Relaxed structures: PdIn

In PdIn, one In atom in 16 was replaced by Ti, V or Pt. All runs used one cell of 32 atoms, in which the atoms and the lattice relaxed.

Ti substituting for In in PdIn (Pm-3m), 1 in 16, relaxed in r2SCAN:
{"group": "Fm-3m", "cell": {"a": 13.044}, "sites": [["In", "4a", 0, 0, 0], ["In", "8c", 0.25, 0.25, 0.25], ["In", "24d", 0, 0.25, 0.25], ["In", "24e", 0, 0, 0.2501], ["Pd", "32f", 0.1208, 0.1208, 0.3792], ["Pd", "32f", 0.1255, 0.1255, 0.1255], ["Ti", "4b", 0, 0, 0.5]]}

Ti substituting for In in PdIn (Pm-3m), 1 in 16, relaxed in PBEsol:
{"group": "Fm-3m", "cell": {"a": 12.962}, "sites": [["In", "4a", 0, 0, 0], ["In", "8c", 0.25, 0.25, 0.25], ["In", "24d", 0, 0.25, 0.25], ["In", "24e", 0, 0, 0.2501], ["Pd", "32f", 0.1209, 0.1209, 0.3791], ["Pd", "32f", 0.1255, 0.1255, 0.1255], ["Ti", "4b", 0, 0, 0.5]]}

Ti substituting for In in PdIn (Pm-3m), 1 in 16, relaxed in HSE06:
{"group": "Fm-3m", "cell": {"a": 13.053}, "sites": [["In", "4a", 0, 0, 0], ["In", "8c", 0.25, 0.25, 0.25], ["In", "24d", 0, 0.25, 0.25], ["In", "24e", 0, 0, 0.2494], ["Pd", "32f", 0.1202, 0.1202, 0.3798], ["Pd", "32f", 0.1257, 0.1257, 0.1257], ["Ti", "4b", 0, 0, 0.5]]}

V substituting for In in PdIn (Pm-3m), 1 in 16, spin-polarized, relaxed in r2SCAN:
{"group": "Fm-3m", "cell": {"a": 13.037}, "sites": [["In", "4a", 0, 0, 0], ["In", "8c", 0.25, 0.25, 0.25], ["In", "24d", 0, 0.25, 0.25], ["In", "24e", 0, 0, 0.2554], ["Pd", "32f", 0.124, 0.124, 0.124], ["Pd", "32f", 0.1253, 0.1253, 0.3747], ["V", "4b", 0, 0, 0.5]]}

V substituting for In in PdIn (Pm-3m), 1 in 16, spin-polarized, relaxed in PBEsol:
{"group": "Fm-3m", "cell": {"a": 12.951}, "sites": [["In", "4a", 0, 0, 0], ["In", "8c", 0.25, 0.25, 0.25], ["In", "24d", 0, 0.25, 0.25], ["In", "24e", 0, 0, 0.2543], ["Pd", "32f", 0.124, 0.124, 0.376], ["Pd", "32f", 0.1243, 0.1243, 0.1243], ["V", "4b", 0, 0, 0.5]]}

V substituting for In in PdIn (Pm-3m), 1 in 16, spin-polarized, relaxed in HSE06 (doubtful: the run may have ended in a false, metastable or unconverged electronic or spin state):
{"group": "Fm-3m", "cell": {"a": 13.05}, "sites": [["In", "4a", 0, 0, 0], ["In", "8c", 0.25, 0.25, 0.25], ["In", "24d", 0, 0.25, 0.25], ["In", "24e", 0, 0, 0.2529], ["Pd", "32f", 0.1238, 0.1238, 0.3762], ["Pd", "32f", 0.1249, 0.1249, 0.1249], ["V", "4b", 0, 0, 0.5]]}

Pt substituting for In in PdIn (Pm-3m), 1 in 16, relaxed in r2SCAN:
{"group": "Fm-3m", "cell": {"a": 13.028}, "sites": [["In", "4a", 0, 0, 0], ["In", "8c", 0.25, 0.25, 0.25], ["In", "24d", 0, 0.25, 0.25], ["In", "24e", 0, 0, 0.2593], ["Pd", "32f", 0.1234, 0.1234, 0.1234], ["Pd", "32f", 0.1279, 0.1279, 0.3721], ["Pt", "4b", 0, 0, 0.5]]}

Pt substituting for In in PdIn (Pm-3m), 1 in 16, relaxed in PBEsol:
{"group": "Fm-3m", "cell": {"a": 12.946}, "sites": [["In", "4a", 0, 0, 0], ["In", "8c", 0.25, 0.25, 0.25], ["In", "24d", 0, 0.25, 0.25], ["In", "24e", 0, 0, 0.2584], ["Pd", "32f", 0.1237, 0.1237, 0.1237], ["Pd", "32f", 0.1272, 0.1272, 0.3728], ["Pt", "4b", 0, 0, 0.5]]}

Pt substituting for In in PdIn (Pm-3m), 1 in 16, relaxed in HSE06:
{"group": "Fm-3m", "cell": {"a": 13.04}, "sites": [["In", "4a", 0, 0, 0], ["In", "8c", 0.25, 0.25, 0.25], ["In", "24d", 0, 0.25, 0.25], ["In", "24e", 0, 0, 0.2611], ["Pd", "32f", 0.1231, 0.1231, 0.1231], ["Pd", "32f", 0.1287, 0.1287, 0.3713], ["Pt", "4b", 0, 0, 0.5]]}
